Mg4Ni6O13 (Fmm2)

The starting structure is that of Ca4Al6O13 (I-43m), with Al replaced by Ni, and Ca replaced by Mg.

Method
VASP relaxed the atoms and the lattice in PBE+U, with PBE PAW potentials (O, Mg, Ni_pv), a 520 eV cutoff, Gaussian smearing of 0.05 eV, U = 6.2 eV on Ni d and 4×4×4 k-points along the computed cell's own vectors. r2SCAN was run once at that geometry, with no U, from the same starting spins. The spins are collinear and spin–orbit coupling is left out, so no moment has an orbital part. An atom's moment is the part within a sphere round it, so the atoms' moments needn't add up to the cell's. In a test, such moments on V to Ni lay typically 0.2 to 0.4 μB from measured ordered moments. In a test, a search of spin orders like the one below ended with antiparallel spins for three in four known antiferromagnets, and with parallel ones for seven in eight ferromagnets.

Computing times, on virtual CPUs of a shared server
Method | k-points | Work | Runs | Total CPU time
PBE+U (VASP) | 4×4×4 | 1 cell of 23 atoms, relaxed | 12 | 7.5 h
r2SCAN (VASP) | 4×4×4 | 1 cell of 23 atoms, fixed geometry | 1 | 1.7 h
A total includes any relaxation, mostly from another method's geometry, and further runs for band edges, spin states, other properties or references, whose cells and meshes can differ.

The relaxed crystal lies within 0.1 Å of the higher symmetry I-43m. In a test of crystals so near a higher symmetry, about one in twenty had stopped over 1 meV per atom short of its minimum. The PBE+U formation energy is against the pure elements, each relaxed by the same method but with no U on Ni. It includes the fitted corrections of Wang et al. (2021) that the Materials Project uses: −0.687 eV for each O and −2.541 eV for each Ni. In a test on known compounds, such values lay typically 0.05 eV per atom from measured enthalpies, and over 0.18 in one case of ten. It doesn't show whether the crystal is stable against other compounds.

Results
Property | Method and value
Net spin moment of the 23-atom cell | PBE+U gives 0.00 μB, r2SCAN gives 0.00 μB
Formation energy | PBE+U gives −1.481 eV/atom
Volume | PBE+U gives 13.38 Å³ per atom

In PBE+U the state given has antiparallel spins that cancel, and a gap at the computed k-points. Its spins started with sizes of 3 μB on Ni. The crystal was first relaxed from a start with parallel spins, and two other patterns of signs were then tried at that geometry. The lower lay 71 meV per atom of Ni below the first state, so it was relaxed in its turn and is the one given. The first had parallel spins, with a net moment of 18.00 μB for this cell. An order that wasn't tried may lie lower. The relaxation kept the symmetry of the atoms and their starting spins. Any distortions of under 0.02 Å were then averaged out. The crystal started in the space group I-43m and ended in Fmm2. That change may belong to this one state at 0 K, and need not be seen in a sample.

Structure
The crystal is orthorhombic (Fmm2). Its 23-atom cell in POSCAR format:
Mg4Ni6O13
1.0
-4.2536 4.2536 4.2492
4.2536 -4.2536 4.2492
4.2572 4.2572 -4.2492
O Mg Ni
13 4 6
Direct
0.9999 0.9999 0
0.5027 0.2554 0.5028
0.7477 0.2473 0.2474
0.2485 0.2485 0.7482
0.751 0.4975 0
0 0.5004 0.7526
0 0.7527 0.4972
0.2554 0.5027 0.5028
0.5003 0.5003 0.2518
0.4975 0.751 0
0.2473 0.7477 0.2474
0.5004 0 0.7526
0.7527 0 0.4972
0.9989 0.7142 0
0.7142 0.9989 0
0.9995 0.9995 0.7149
0.2846 0.2846 0.2851
0.7503 0.2503 0.5
0.7497 0.5006 0.2508
0.2498 0.4989 0.7492
0.5006 0.7497 0.2508
0.4989 0.2498 0.7492
0.2503 0.7503 0.5

Spin moments in μB, in the same order of atoms:
PBE+U: 0.00 0.00 0.32 0.00 0.00 0.32 0.00 0.00 0.00 0.00 −0.32 −0.32 0.00 0.00 0.00 0.00 0.00 2.07 2.06 2.06 −2.06 −2.06 −2.07
r2SCAN: 0.00 0.01 0.39 0.00 0.00 0.39 −0.01 −0.01 0.00 0.00 −0.39 −0.39 0.01 0.00 0.00 0.00 0.00 1.86 1.84 1.84 −1.84 −1.84 −1.86